Relaxed structures: InGaO3

Films of InGaO3 with (0001) faces were cut to different thicknesses. Each has the bulk's composition, and bare surfaces. The in-plane lattice was held at the bulk's, and all atoms relaxed.

The (0001) surface of InGaO3 (R-3), 4.7 Å film, relaxed in PBEsol (VASP):
10
Lattice="5.243 0 0 -2.6215 4.5406 0 0 0 16.8747" pbc="T T F"
In 2.622 1.514 6.918
O -0.656 1.514 7.321
O 1.639 3.216 7.321
O -0.983 4.352 7.321
Ga 0 0 8.437
Ga 0 3.027 8.437
O 0.656 1.514 9.553
O -1.639 3.216 9.553
O 0.983 4.352 9.553
In 2.622 1.514 9.957

The (0001) surface of InGaO3 (R-3), 9.4 Å film, relaxed in PBEsol (VASP):
20
Lattice="5.243 0 0 -2.6215 4.5406 0 0 0 21.5656" pbc="T T F"
In 2.622 1.514 7.191
O -0.625 1.461 7.261
O 1.669 3.269 7.261
O -1.044 4.351 7.261
Ga 0 3.027 8.15
Ga 0 0 8.457
O 0.759 1.593 9.477
O -1.621 3.086 9.477
O 0.862 4.401 9.477
In 2.622 1.514 10.511
In 0 3.027 11.055
O 1.76 0.139 12.089
O 4.243 1.454 12.089
O 1.862 2.947 12.089
Ga 0 0 13.108
Ga 2.622 1.514 13.415
O 3.665 0.189 14.305
O 0.953 1.272 14.305
O 3.246 3.08 14.305
In 0 3.027 14.375

The (0001) surface of InGaO3 (R-3), 14.1 Å film, relaxed in PBEsol (VASP):
30
Lattice="5.243 0 0 -2.6215 4.5406 0 0 0 26.2566" pbc="T T F"
In 2.622 1.514 7.112
O -0.63 1.466 7.254
O 1.667 3.262 7.254
O -1.037 4.353 7.254
Ga 0 3.027 8.176
Ga 0 0 8.448
O 0.725 1.595 9.481
O -1.602 3.115 9.481
O 0.878 4.37 9.481
In 2.622 1.514 10.42
In 0 3.027 11.127
O 1.753 0.2 12.024
O 4.194 1.418 12.024
O 1.918 2.923 12.024
Ga 0 0 12.859
Ga 2.622 1.514 13.397
O 3.671 0.096 14.232
O 0.869 1.314 14.232
O 3.325 3.131 14.232
In 0 3.027 15.13
In 0 0 15.836
O -0.878 1.684 16.776
O 1.602 2.939 16.776
O -0.725 4.459 16.776
Ga 2.622 1.514 17.809
Ga 0 3.027 18.08
O 3.251 0.047 19.003
O 1.037 1.701 19.003
O 3.576 2.792 19.003
In 0 0 19.145

The (0001) surface of InGaO3 (R-3), 18.8 Å film, relaxed in PBEsol (VASP):
40
Lattice="5.243 0 0 -2.6215 4.5406 0 0 0 30.9475" pbc="T T F"
In 2.622 1.514 7.107
O -0.629 1.466 7.246
O 1.667 3.263 7.246
O -1.037 4.353 7.246
Ga 0 3.027 8.166
Ga 0 0 8.44
O 0.727 1.595 9.472
O -1.603 3.114 9.472
O 0.877 4.372 9.472
In 2.622 1.514 10.417
In 0 3.027 11.113
O 1.754 0.196 12.021
O 4.197 1.421 12.021
O 1.914 2.924 12.021
Ga 0 0 12.872
Ga 2.622 1.514 13.385
O 3.684 0.113 14.233
O 0.878 1.294 14.233
O 3.303 3.134 14.233
In 0 3.027 15.057
In 0 0 15.891
O -0.878 1.733 16.714
O 1.559 2.914 16.714
O -0.682 4.434 16.714
Ga 2.622 1.514 17.562
Ga 0 3.027 18.075
O 3.329 0.103 18.927
O 1.046 1.606 18.927
O 3.489 2.832 18.927
In 0 0 19.834
In 2.622 1.514 20.53
O -0.727 1.432 21.476
O 1.745 3.195 21.476
O -1.018 4.454 21.476
Ga 0 3.027 22.507
Ga 0 0 22.781
O 0.629 1.561 23.702
O -1.584 3.215 23.702
O 0.955 4.305 23.702
In 2.622 1.514 23.841
